Relaxed structures: NbIr3

In NbIr3, a fraction x of the Nb atoms was replaced by Fe. Every composition used one cell of 8 atoms with 2 of these sites, and the atoms and the lattice relaxed.

NbIr3 (P63/mmc), relaxed in GAM (VASP):
{"group": "P6_3/mmc", "cell": {"a": 5.551, "c": 4.474}, "sites": [["Ir", "6h", 0.1641, 0.3281, 0.75], ["Nb", "2c", "1/3", "2/3", 0.25]]}

NbFeIr6 (P-6m2), spin-polarized, not the ground state, relaxed in PBEsol (our DFT code):
{"group": "P-6m2", "cell": {"a": 5.466, "c": 4.354}, "sites": [["Fe", "1a", 0, 0, 0], ["Ir", "3j", 0.5038, 0.0077, 0], ["Ir", "3k", 0.3253, 0.1626, 0.5], ["Nb", "1d", "1/3", "2/3", 0.5]]}

NbFeIr6 (P-6m2), spin-polarized, not the ground state, relaxed in GAM (VASP):
{"group": "P-6m2", "cell": {"a": 5.506, "c": 4.422}, "sites": [["Fe", "1a", 0, 0, 0], ["Ir", "3j", 0.503, 0.006, 0], ["Ir", "3k", 0.3298, 0.1649, 0.5], ["Nb", "1d", "1/3", "2/3", 0.5]]}

NbFeIr6 (P-6m2), spin-polarized, not the ground state, relaxed in HSE06 (our DFT code):
{"group": "P-6m2", "cell": {"a": 5.481, "c": 4.383}, "sites": [["Fe", "1a", 0, 0, 0], ["Ir", "3j", 0.5031, 0.0062, 0], ["Ir", "3k", 0.3307, 0.1654, 0.5], ["Nb", "1d", "1/3", "2/3", 0.5]]}

FeIr3 (P63/mmc), spin-polarized, not the ground state, relaxed in HSE06 (our DFT code):
{"group": "P6_3/mmc", "cell": {"a": 5.409, "c": 4.356}, "sites": [["Fe", "2c", "1/3", "2/3", 0.25], ["Ir", "6h", 0.1678, 0.3356, 0.75]]}
